Relaxed structures: MgZn2WO6

In MgZn2WO6, every Zn atom was replaced by Cu, Cd or Sn. Each began in the structure of MgZn2WO6, and the atoms and the lattice relaxed within its symmetry.

MgZn2WO6 (R3), relaxed in HSE06:
{"group": "R3", "cell": {"a": 5.171, "c": 13.84}, "sites": [["Mg", "3a", 0, 0, 0.9975], ["O", "9b", 0.0178, 0.7181, 0.5917], ["O", "9b", 0.0401, 0.3465, 0.0951], ["W", "3a", 0, 0, 0.496], ["Zn", "3a", 0, 0, 0.2424], ["Zn", "3a", 0, 0, 0.7069]]}

MgCu2WO6 (R3), spin-polarized, relaxed in PBEsol:
{"group": "R3", "cell": {"a": 5.113, "c": 13.969}, "sites": [["Cu", "3a", 0, 0, 0.2515], ["Cu", "3a", 0, 0, 0.6943], ["Mg", "3a", 0, 0, 0.0026], ["O", "9b", 0.0159, 0.7182, 0.5936], ["O", "9b", 0.0263, 0.3464, 0.0942], ["W", "3a", 0, 0, 0.4912]]}

MgCu2WO6 (R3), spin-polarized, relaxed in r2SCAN:
{"group": "R3", "cell": {"a": 5.124, "c": 13.963}, "sites": [["Cu", "3a", 0, 0, 0.3061], ["Cu", "3a", 0, 0, 0.7483], ["Mg", "3a", 0, 0, 0.998], ["O", "9b", 0.0137, 0.3617, 0.2391], ["O", "9b", 0.0533, 0.6846, 0.0728], ["W", "3a", 0, 0, 0.5088]]}

MgCd2WO6 (R3), relaxed in HSE06:
{"group": "R3", "cell": {"a": 5.415, "c": 13.743}, "sites": [["Cd", "3a", 0, 0, 0.2727], ["Cd", "3a", 0, 0, 0.7567], ["Mg", "3a", 0, 0, 0.0019], ["O", "9b", 0.0143, 0.4107, 0.2416], ["O", "9b", 0.0796, 0.7216, 0.0799], ["W", "3a", 0, 0, 0.501]]}

MgCd2WO6 (R3), held on the lattice of MgZn2WO6, relaxed in PBEsol:
{"group": "R3", "cell": {"a": 5.166, "c": 13.807}, "sites": [["Cd", "3a", 0, 0, 0.2437], ["Cd", "3a", 0, 0, 0.7263], ["Mg", "3a", 0, 0, 0.0001], ["O", "9b", 0.0129, 0.413, 0.2523], ["O", "9b", 0.0732, 0.7374, 0.0902], ["W", "3a", 0, 0, 0.4991]]}

MgCd2WO6 (R3), held on the lattice of MgZn2WO6, relaxed in r2SCAN:
{"group": "R3", "cell": {"a": 5.165, "c": 13.819}, "sites": [["Cd", "3a", 0, 0, 0.2432], ["Cd", "3a", 0, 0, 0.7272], ["Mg", "3a", 0, 0, 0], ["O", "9b", 0.0127, 0.4152, 0.2522], ["O", "9b", 0.076, 0.7401, 0.0902], ["W", "3a", 0, 0, 0.4992]]}

MgCd2WO6 (R3), held on the lattice of MgZn2WO6, relaxed in HSE06:
{"group": "R3", "cell": {"a": 5.171, "c": 13.843}, "sites": [["Cd", "3a", 0, 0, 0.2423], ["Cd", "3a", 0, 0, 0.7265], ["Mg", "3a", 0, 0, 0.9998], ["O", "9b", 0.0146, 0.4152, 0.2522], ["O", "9b", 0.0761, 0.7385, 0.0908], ["W", "3a", 0, 0, 0.4992]]}
